Relaxed structures: Mn2Co5Ni

In Mn2Co5Ni, every Ni atom was replaced by Pd or Pt. Each began in the structure of Mn2Co5Ni, and the atoms and the lattice relaxed within its symmetry.

Mn2Co5Ni (P4/mmm), spin-polarized, relaxed in PBEsol (Quantum ESPRESSO) (doubtful):
{"group": "P4/mmm", "cell": {"a": 2.423, "c": 13.9}, "sites": [["Co", "1a", 0, 0, 0], ["Co", "2h", 0.5, 0.5, 0.1255], ["Co", "2h", 0.5, 0.5, 0.3731], ["Mn", "2g", 0, 0, 0.2502], ["Ni", "1b", 0, 0, 0.5]]}
